Crystal record: Li5MnPt6 (Immm)

This crystal was derived from Mg5MnPt6 (Immm) by replacing Mg by Li.

Structure relaxed by r2SCAN in a DFT program. Relaxed separately: the hybrid HSE06, PBEsol and the machine-learned potential SevenNet-0.

Computing times, on virtual CPUs of a shared AMD EPYC server
Method | k-points | One run
r2SCAN | 7×7×7 | 1.9 min on 2 CPUs
PBEsol | 7×7×7 | 86 s on 1 CPU
r2SCAN+rVV10 | 7×7×7 | 61 s on 2 CPUs
HSE06 | 7×7×7 | 50 s on 16 CPUs
HSE12 | 7×7×7 | 62 s on 16 CPUs
SevenNet-0 | n/a | under 1 s on 1 CPU
PBEsol+DMFT (w2dynamics) | 10×10×10 | not given
One run is the wall time to compute the 12-atom cell from scratch, at fixed geometry with those k-points, plus any analysis of its bands, orbitals and charges, which differs between methods. DMFT's k-points and times are for primitive cells, which can have fewer atoms, and one run covers its bands and all the iterations of its loop.

r2SCAN tends to overstate a metal's moments. The formation energy's elemental references include antiferromagnetic fcc Mn. HSE06 tends to make a metal's bands too wide and its moments too large, so a GGA is often nearer to measurement. The density of states is a broadened average over interpolated bands, and can be 20% or more from the value at the Fermi level itself. Bulk Li5MnPt6 was computed with parallel spins. At its relaxed geometry under PBEsol, the lower of two antiparallel starts ends about 25 meV per magnetic atom lower, so the moment, gap and stability given are not the ground state's.

Property | r2SCAN | HSE06 | PBEsol | SevenNet-0
Formation energy (eV/atom) | −0.582 | −0.622 | −0.447 | −0.547
Spin moment per atom (μB) | 0.38 | 0.40 | 0.32 | n/a
Volume per atom (Å³) | 13.81 | 13.86 | 13.43 | 14.15
Bulk modulus (GPa) | 112 | n/a | 117 | 109
Density of states within 0.4 eV of E_F (states/eV per atom) | 0.39 | 0.25 | 0.49 | n/a
Shear modulus (GPa) | 48 | n/a | 53 | 42

It has no band gap in r2SCAN. It has none in HSE06 or HSE12 either. Dynamical mean-field theory (PBEsol+DMFT in w2dynamics; U = 6 eV and J = 0.76 eV on Mn d) describes the paramagnet at 600 K. Such results depend on U and J. The paramagnet is a metal whose carriers scatter off the localised d electrons of Mn, so no mass enhancement is given. It has unscreened d moments of up to 3.9 μB.

At 0 K, PBEsol finds no imaginary vibration at the zone centre.

The crystal is orthorhombic (Immm). Its primitive cell in extended XYZ format, in Å:
12
Lattice="-3.8663 0 0 0 7.4284 0 1.9331 -3.7142 -5.7686" pbc="T T T"
Li 0 0 0
Li -1.933 3.714 -1.987
Li 0 0 -3.781
Li 0 3.714 -3.878
Li -1.933 0 -1.891
Mn 0 3.714 0
Pt -1.933 5.518 0
Pt -1.933 1.911 0
Pt -1.933 -1.826 -3.828
Pt 0 5.541 -1.94
Pt -1.933 1.826 -3.828
Pt 0 1.888 -1.94